Relaxed structures: HfWO5

The amount of N in HfWO5 was varied, by putting it in place of one O atom (site 6 of 6) in cells of 28 and 14 atoms. In each cell the atoms and the lattice relaxed.

N substituting for O (site 6 of 6) in HfWO5 (Pmm2), 5% N, spin-polarized, relaxed in PBEsol (VASP):
{"group": "Amm2", "cell": {"a": 13.288, "b": 7.678, "c": 7.778}, "sites": [["Hf", "4c", 0.1446, 0, 0.4918], ["Hf", "4c", 0.1511, 0, 0.9917], ["N", "2a", 0, 0, 0.9909], ["O", "2a", 0, 0, 0.492], ["O", "4c", 0.1717, 0, 0.2432], ["O", "4c", 0.1719, 0, 0.7415], ["O", "4c", 0.3487, 0, 0.0017], ["O", "4c", 0.3537, 0, 0.5008], ["O", "4e", 0.5, 0.245, 0.9973], ["O", "8f", 0.2146, 0.2476, 0.4956], ["O", "8f", 0.3615, 0.2494, 0.7519], ["W", "8f", 0.3575, 0.2495, 0.5229]]}

N substituting for O (site 6 of 6) in HfWO5 (Pmm2), 10% N, spin-polarized, relaxed in PBEsol (VASP) (doubtful):
14
Lattice="-3.8326 0 0 0 0 -3.9089 0 -13.3819 0" pbc="T T T"
O -1.916 -10.486 -3.868
O -1.916 -6.691 -3.89
O -1.916 -2.896 -3.868
Hf 0 -11.364 -3.835
Hf 0 -2.017 -3.835
N 0 0 -3.83
O -1.916 -8.53 -1.973
O -1.916 -4.851 -1.973
O 0 -11.116 -1.886
O 0 -2.265 -1.886
W -1.916 -8.58 -0.195
W -1.916 -4.801 -0.195
O 0 -8.681 -0.018
O 0 -4.701 -0.018
